Relaxed structures: InGaAsSb

In InGaAsSb, every Ga atom was replaced by B or Al. Each began in the structure of InGaAsSb, and the atoms and the lattice relaxed within its symmetry.

InBAsSb (R3m), unstable to distortion according to a learned potential, relaxed in PBEsol (VASP):
{"group": "R3m", "cell": {"a": 3.315, "c": 26.128}, "sites": [["As", "3a", 0, 0, 0.6379], ["B", "3a", 0, 0, 0.9962], ["In", "3a", 0, 0, 0.5307], ["Sb", "3a", 0, 0, 0.0852]]}

InAlAsSb (R3m), held on the lattice of InGaAsSb, relaxed in PBEsol (VASP):
{"group": "R3m", "cell": {"a": 4.309, "c": 21.349}, "sites": [["Al", "3a", 0, 0, 0.9947], ["As", "3a", 0, 0, 0.6298], ["In", "3a", 0, 0, 0.5062], ["Sb", "3a", 0, 0, 0.1193]]}
